Relaxed structures: HfN

A uniaxial stress strained HfN along [0001]. Positive strain is tensile. The atoms and the rest of the lattice relaxed, so that the only stress is the imposed one.

HfN (P63/mmc), relaxed in PBEsol (GPAW):
{"group": "P6_3/mmc", "cell": {"a": 3.131, "c": 5.4}, "sites": [["Hf", "2d", "1/3", "2/3", 0.75], ["N", "2a", 0, 0, 0]]}

HfN (P63/mmc), -1.2% uniaxial strain along [0001], relaxed in PBEsol (GPAW):
{"group": "P6_3/mmc", "cell": {"a": 3.138, "c": 5.335}, "sites": [["Hf", "2d", "1/3", "2/3", 0.75], ["N", "2a", 0, 0, 0]]}

HfN (P63/mmc), -1.2% uniaxial strain along [0001], relaxed in PBE (VASP):
{"group": "P6_3/mmc", "cell": {"a": 3.157, "c": 5.372}, "sites": [["Hf", "2d", "1/3", "2/3", 0.75], ["N", "2a", 0, 0, 0]]}

HfN (P63/mmc), +1.2% uniaxial strain along [0001], relaxed in PBEsol (GPAW):
{"group": "P6_3/mmc", "cell": {"a": 3.124, "c": 5.465}, "sites": [["Hf", "2d", "1/3", "2/3", 0.75], ["N", "2a", 0, 0, 0]]}

HfN (P63/mmc), +1.2% uniaxial strain along [0001], relaxed in PBE (VASP):
{"group": "P6_3/mmc", "cell": {"a": 3.143, "c": 5.503}, "sites": [["Hf", "2d", "1/3", "2/3", 0.75], ["N", "2a", 0, 0, 0]]}

HfN (P63/mmc), +2.4% uniaxial strain along [0001], relaxed in PBEsol (GPAW):
{"group": "P6_3/mmc", "cell": {"a": 3.116, "c": 5.53}, "sites": [["Hf", "2d", "1/3", "2/3", 0.75], ["N", "2a", 0, 0, 0]]}

HfN (P63/mmc), +2.4% uniaxial strain along [0001], relaxed in PBE (VASP):
{"group": "P6_3/mmc", "cell": {"a": 3.136, "c": 5.568}, "sites": [["Hf", "2d", "1/3", "2/3", 0.75], ["N", "2a", 0, 0, 0]]}

HfN (P63/mmc), +2.4% uniaxial strain along [0001], relaxed in LAK (VASP):
{"group": "P6_3/mmc", "cell": {"a": 3.146, "c": 5.583}, "sites": [["Hf", "2d", "1/3", "2/3", 0.75], ["N", "2a", 0, 0, 0]]}

HfN (P63/mmc), +2.4% uniaxial strain along [0001], other dimensions held, relaxed in PBEsol (GPAW):
{"group": "P6_3/mmc", "cell": {"a": 3.131, "c": 5.53}, "sites": [["Hf", "2d", "1/3", "2/3", 0.75], ["N", "2a", 0, 0, 0]]}

HfN (P63/mmc), +2.4% uniaxial strain along [0001], other dimensions held, relaxed in PBE (VASP):
{"group": "P6_3/mmc", "cell": {"a": 3.15, "c": 5.568}, "sites": [["Hf", "2d", "1/3", "2/3", 0.75], ["N", "2a", 0, 0, 0]]}
